Computed properties of TaNbSe (P4mm)

This crystal was modelled from Ta2S (P4/nmm) by making a 1 + 1 superlattice of Ta and Nb (100) planes, then replacing S by Se.

Method
We optimised the atoms and lattice with plane-wave r2SCAN+D3(BJ) in our DFT code, keeping the symmetry. We then ran the hybrid N12-SX (VASP) on the result. For comparison we relaxed it with the hybrid HSE06+D3(BJ) (our DFT code) and rVV10 (our DFT code).

Computing times, on virtual CPUs of a shared AMD EPYC server
Method | k-points | One run
r2SCAN+D3(BJ) (our DFT code) | 12×12×4 | 66 s on 1 CPU
r2SCAN+D3(BJ) (GPAW) | 12×12×4 | not given
rVV10 (our DFT code) | 12×12×4 | 45 s on 1 CPU
MS2 (GPAW) | 12×12×4 | not given
N12-SX (VASP) | 10×10×4 | not given
HSE06+D3(BJ) (our DFT code) | 10×10×3 | 70 s on 4 CPUs
One run is the wall time to compute the 6-atom cell from scratch, at fixed geometry with those k-points, plus any analysis of its bands, orbitals and charges, which differs between methods. N12-SX (VASP) takes its exact exchange from every second k-point along each axis.

HSE06+D3(BJ) (our DFT code): In tests on layered crystals, this functional made a layer's own lattice about 1% too small, and put the layers about 3% too close. HSE06+D3(BJ) tends to make a metal's bands too wide and its moments too large, so a GGA is often nearer to measurement. N12-SX tends to make a metal's bands too wide and its moments too large, so a GGA is often nearer to measurement. N12-SX is a screened hybrid of the Minnesota family, on a nonseparable gradient form that was fitted to molecules and solids. The density of states is a broadened average over interpolated bands, and can be 20% or more from the value at the Fermi level itself.

Structure
{"space_group": "P4mm (No. 99)", "abc_angstrom": [3.374, 3.374, 9.867], "angles": [90, 90, 90], "sites": [["Se", "1a", 0, 0, 0.3636], ["Se", "1b", 0.5, 0.5, 0.6383], ["Nb", "1a", 0, 0, 0.0778], ["Ta", "1b", 0.5, 0.5, 0.9244], ["Nb", "1a", 0, 0, 0.7547], ["Ta", "1b", 0.5, 0.5, 0.2412]]}

Properties
Property | r2SCAN+D3(BJ) | HSE06+D3(BJ) | rVV10 | N12-SX
Formation energy (eV/atom) | −0.583 | −0.637 | −0.442 | n/a
Volume per atom (Å³) | 18.72 | 17.26 | 19.77 | n/a
Bulk modulus (GPa) | n/a | 121 | 78 | n/a
Density of states at E_F (states/eV per atom) | 0.56 | 0.41 | 0.67 | 0.45
Shear modulus (GPa) | n/a | n/a | 42 | n/a
Debye temperature from elasticity (K) | n/a | n/a | 253 | n/a

It has no band gap in r2SCAN+D3(BJ), and the states at the Fermi level are mainly Nb d and Ta d. It has none in N12-SX or HSE06+D3(BJ) either.

Stability
At 0 K, rVV10 finds no imaginary vibration at the zone centre.